Relaxed structures: BaAg2GeS4

One point defect at a time was put into BaAg2GeS4: S vacancy; Ge vacancy; Ag-on-Ba antisite. The perfect cell has 32 atoms. Its lattice was held, and the atoms relaxed.

A neutral S vacancy in BaAg2GeS4 (I222), 32-atom cell, relaxed in r2SCAN:
31
Lattice="6.7445 -7.035 0 6.7445 7.035 0 6.7445 0 8.0601" pbc="T T T"
Ge 6.729 3.531 0.051
Ge 7.138 -3.562 0.271
S 12.082 -2.33 1.302
S 5.556 -2.195 1.296
S 8.042 2.226 1.306
Ag 9.496 -3.767 1.532
Ag 10.196 3.515 1.494
Ag 6.64 0.056 2.219
Ag 13.326 -0.221 2.468
S 4.451 1.508 2.614
S 8.825 -1.317 2.698
S 8.79 5.831 2.68
S 11.435 1.297 2.762
Ge 10.056 -6.906 3.943
Ge 10.138 -0.061 3.99
Ba 6.762 3.468 4.103
Ba 13.438 3.597 4.083
S 11.408 5.867 5.159
S 11.434 -1.355 5.271
S 8.884 1.246 5.282
S 15.583 1.399 5.298
Ag 13.531 -0.02 5.661
Ag 6.727 0.088 5.666
Ag 10.151 3.571 6.531
Ag 10.249 -3.565 6.553
S 8.045 -2.239 6.827
S 14.831 -2.157 6.769
S 12.206 2.237 6.789
S 12.415 -4.817 7.029
Ba 10.204 -0.086 7.997
Ba 16.93 0.01 8.023

A neutral S vacancy in BaAg2GeS4 (I222), 32-atom cell, relaxed in PBEsol:
31
Lattice="6.6684 -6.894 0 6.6684 6.894 0 6.6684 0 7.9555" pbc="T T T"
Ge 6.65 3.455 0.05
Ge 7.091 -3.509 0.277
S 11.91 -2.283 1.317
S 5.489 -2.139 1.286
S 7.971 2.157 1.309
Ag 9.461 -3.606 1.492
Ag 10.087 3.444 1.466
Ag 6.535 0.068 2.145
Ag 13.159 -0.247 2.45
S 8.69 -1.299 2.626
S 4.413 1.504 2.564
S 8.673 5.677 2.626
S 11.325 1.302 2.704
Ge 9.947 -6.779 3.896
Ge 10.022 -0.061 3.935
Ba 6.631 -3.372 4.019
Ba 6.687 3.378 4.063
S 11.293 5.704 5.12
S 11.317 -1.36 5.226
S 8.77 1.242 5.24
S 15.404 1.397 5.26
Ag 13.373 -0.013 5.601
Ag 6.65 0.069 5.688
Ag 10.13 -3.485 6.444
Ag 10.033 3.498 6.407
S 7.958 -2.158 6.721
S 14.668 -2.089 6.656
S 12.056 2.163 6.674
S 12.258 -4.741 6.928
Ba 10.078 -0.072 7.905
Ba 16.739 0.013 7.912

A neutral Ge vacancy in BaAg2GeS4 (I222), 32-atom cell, relaxed in r2SCAN:
{"group": "C2", "cell": {"a": 13.489, "b": 14.07, "c": 10.51, "beta": 129.92}, "sites": [["Ag", "4c", 0.0419, 0.2073, 0.3989], ["Ag", "4c", 0.1455, 0.7483, 0.2914], ["Ag", "4c", 0.1567, 0.5134, 0.7986], ["Ag", "4c", 0.1703, 0.9987, 0.8265], ["Ba", "4c", 0.2435, 0.7546, 0.9937], ["Ba", "4c", 0.2465, 0.0024, 0.5033], ["Ge", "2a", 0, 0.0053, 0], ["Ge", "2a", 0, 0.4993, 0], ["Ge", "2b", 0, 0.7431, 0.5], ["S", "4c", 0.01, 0.3824, 0.4099], ["S", "4c", 0.0156, 0.5926, 0.8403], ["S", "4c", 0.0181, 0.8403, 0.3447], ["S", "4c", 0.0279, 0.0943, 0.8461], ["S", "4c", 0.1685, 0.4032, 0.1546], ["S", "4c", 0.1715, 0.9123, 0.1598], ["S", "4c", 0.1804, 0.6599, 0.6635], ["S", "4c", 0.1953, 0.1514, 0.6909]]}

A neutral Ge vacancy in BaAg2GeS4 (I222), 32-atom cell, relaxed in PBEsol:
{"group": "C2", "cell": {"a": 13.337, "b": 13.788, "c": 10.381, "beta": 129.97}, "sites": [["Ag", "4c", 0.0427, 0.207, 0.4001], ["Ag", "4c", 0.1443, 0.75, 0.2871], ["Ag", "4c", 0.1567, 0.5138, 0.7986], ["Ag", "4c", 0.1704, 0.9968, 0.827], ["Ba", "4c", 0.244, 0.7547, 0.9957], ["Ba", "4c", 0.2468, 0.0025, 0.5035], ["Ge", "2a", 0, 0.0054, 0], ["Ge", "2a", 0, 0.4997, 0], ["Ge", "2b", 0, 0.7431, 0.5], ["S", "4c", 0.0096, 0.3828, 0.408], ["S", "4c", 0.0147, 0.5952, 0.837], ["S", "4c", 0.0177, 0.8425, 0.3419], ["S", "4c", 0.0288, 0.0956, 0.8429], ["S", "4c", 0.1703, 0.4006, 0.1569], ["S", "4c", 0.1742, 0.9102, 0.1635], ["S", "4c", 0.1843, 0.6592, 0.6677], ["S", "4c", 0.1962, 0.1501, 0.6921]]}

A neutral Ag-on-Ba antisite in BaAg2GeS4 (I222), 32-atom cell, relaxed in r2SCAN:
32
Lattice="6.7445 -7.035 0 6.7445 7.035 0 6.7445 0 8.0601" pbc="T T T"
Ge 6.795 -3.514 0.02
S 8.089 -4.896 1.237
S 12.223 -2.267 1.256
S 5.554 -2.215 1.302
S 8.105 2.252 1.263
Ag 10.323 -3.866 1.403
Ag 10.123 3.686 1.511
Ag 6.786 -0.027 2.451
Ag 13.45 -0.082 2.588
S 8.885 -1.31 2.723
S 11.422 1.317 2.742
S 8.856 5.743 2.778
S 4.757 1.302 2.852
Ba 6.804 -3.52 4.028
Ge 3.406 0.006 4.037
Ge 10.151 -0.01 4.018
Ba 6.806 3.515 4.028
S 11.502 -1.306 5.203
S 8.856 1.288 5.277
S 15.629 1.306 5.333
S 11.422 5.713 5.313
Ag 6.706 0.078 5.467
Ag 13.53 0.023 5.604
Ag 10.123 3.345 6.544
Ag 10.323 -3.173 6.652
S 12.223 -4.773 6.799
S 14.85 -2.256 6.792
S 8.089 -2.143 6.819
S 12.298 2.211 6.753
Ge 13.539 3.51 8.035
Ag 8.27 -0.002 8.058
Ba 16.904 -0.002 8.058

A neutral Ag-on-Ba antisite in BaAg2GeS4 (I222), 32-atom cell, relaxed in PBEsol:
32
Lattice="6.6684 -6.894 0 6.6684 6.894 0 6.6684 0 7.9555" pbc="T T T"
Ge 6.718 -3.431 0.022
S 8.02 -4.813 1.242
S 12.076 -2.199 1.263
S 5.461 -2.133 1.299
S 8.024 2.165 1.272
Ag 10.222 -3.801 1.381
Ag 10.005 3.596 1.509
Ag 6.721 -0.033 2.428
Ag 13.275 -0.09 2.538
S 8.778 -1.319 2.658
S 11.298 1.33 2.683
S 8.742 5.617 2.703
S 4.734 1.3 2.812
Ba 6.719 -3.449 3.975
Ge 3.365 0.007 3.988
Ge 10.034 -0.011 3.963
Ba 6.75 3.445 3.975
S 11.403 -1.304 5.139
S 8.742 1.273 5.248
S 15.446 1.315 5.292
S 11.298 5.56 5.268
Ag 6.607 0.086 5.413
Ag 13.389 0.029 5.523
Ag 10.005 3.294 6.441
Ag 10.222 -3.097 6.569
S 12.076 -4.699 6.688
S 14.692 -2.169 6.678
S 8.02 -2.084 6.709
S 12.129 2.129 6.651
Ge 13.386 3.427 7.928
Ag 8.141 -0.002 7.953
Ba 16.724 -0.002 7.953
